Relaxed structures: Cs3TaO4

In Cs3TaO4, every O atom was replaced by S or Se. Each began in the structure of Cs3TaO4, and the atoms and the lattice relaxed within its symmetry.

Cs3TaO4 (I-42m), relaxed in PBEsol (VASP):
{"group": "I-42m", "cell": {"a": 6.127, "c": 11.469}, "sites": [["Cs", "2a", 0, 0, 0], ["Cs", "4d", 0, 0.5, 0.25], ["O", "8i", 0.1764, 0.1764, 0.5935], ["Ta", "2b", 0, 0, 0.5]]}

Cs3TaO4 (I-42m), relaxed in r2SCAN (VASP):
{"group": "I-42m", "cell": {"a": 6.197, "c": 11.559}, "sites": [["Cs", "2a", 0, 0, 0], ["Cs", "4d", 0, 0.5, 0.25], ["O", "8i", 0.1744, 0.1744, 0.5927], ["Ta", "2b", 0, 0, 0.5]]}

Cs3TaO4 (I-42m), relaxed in rSCAN (VASP):
{"group": "I-42m", "cell": {"a": 6.183, "c": 11.55}, "sites": [["Cs", "2a", 0, 0, 0], ["Cs", "4d", 0, 0.5, 0.25], ["O", "8i", 0.1747, 0.1747, 0.5927], ["Ta", "2b", 0, 0, 0.5]]}

Cs3TaO4 (I-42m), relaxed in LDA (SIESTA):
{"group": "I-42m", "cell": {"a": 6.021, "c": 11.161}, "sites": [["Cs", "2a", 0, 0, 0], ["Cs", "4d", 0, 0.5, 0.25], ["O", "8i", 0.1787, 0.1787, 0.5948], ["Ta", "2b", 0, 0, 0.5]]}

Cs3TaS4 (I-42m), unstable to distortion according to a learned potential, relaxed in HSE06 (VASP):
{"group": "I-42m", "cell": {"a": 7.34, "c": 13.554}, "sites": [["Cs", "2a", 0, 0, 0], ["Cs", "4d", 0, 0.5, 0.25], ["S", "8i", 0.1802, 0.1802, 0.5955], ["Ta", "2b", 0, 0, 0.5]]}

Cs3TaS4 (I-42m), unstable to distortion according to a learned potential, relaxed in PBEsol (VASP):
{"group": "I-42m", "cell": {"a": 7.225, "c": 13.421}, "sites": [["Cs", "2a", 0, 0, 0], ["Cs", "4d", 0, 0.5, 0.25], ["S", "8i", 0.1833, 0.1833, 0.5964], ["Ta", "2b", 0, 0, 0.5]]}

Cs3TaS4 (I-42m), unstable to distortion according to a learned potential, relaxed in r2SCAN (VASP):
{"group": "I-42m", "cell": {"a": 7.357, "c": 13.521}, "sites": [["Cs", "2a", 0, 0, 0], ["Cs", "4d", 0, 0.5, 0.25], ["S", "8i", 0.1806, 0.1806, 0.5956], ["Ta", "2b", 0, 0, 0.5]]}

Cs3TaS4 (I-42m), unstable to distortion according to a learned potential, relaxed in rSCAN (VASP):
{"group": "I-42m", "cell": {"a": 7.356, "c": 13.532}, "sites": [["Cs", "2a", 0, 0, 0], ["Cs", "4d", 0, 0.5, 0.25], ["S", "8i", 0.1805, 0.1805, 0.5956], ["Ta", "2b", 0, 0, 0.5]]}

Cs3TaS4 (I-42m), unstable to distortion according to a learned potential, relaxed in LDA (SIESTA):
{"group": "I-42m", "cell": {"a": 7.096, "c": 13.146}, "sites": [["Cs", "2a", 0, 0, 0], ["Cs", "4d", 0, 0.5, 0.25], ["S", "8i", 0.1858, 0.1858, 0.5973], ["Ta", "2b", 0, 0, 0.5]]}

Cs3TaSe4 (I-42m), unstable to distortion according to a learned potential, relaxed in r2SCAN (VASP):
{"group": "I-42m", "cell": {"a": 7.641, "c": 14.091}, "sites": [["Cs", "2a", 0, 0, 0], ["Cs", "4d", 0, 0.5, 0.25], ["Se", "8i", 0.1832, 0.1832, 0.5966], ["Ta", "2b", 0, 0, 0.5]]}

Cs3TaSe4 (I-42m), unstable to distortion according to a learned potential, relaxed in rSCAN (VASP):
{"group": "I-42m", "cell": {"a": 7.652, "c": 14.102}, "sites": [["Cs", "2a", 0, 0, 0], ["Cs", "4d", 0, 0.5, 0.25], ["Se", "8i", 0.183, 0.183, 0.5966], ["Ta", "2b", 0, 0, 0.5]]}

Cs3TaSe4 (I-42m), unstable to distortion according to a learned potential, relaxed in LDA (SIESTA):
{"group": "I-42m", "cell": {"a": 7.347, "c": 13.752}, "sites": [["Cs", "2a", 0, 0, 0], ["Cs", "4d", 0, 0.5, 0.25], ["Se", "8i", 0.189, 0.189, 0.5981], ["Ta", "2b", 0, 0, 0.5]]}
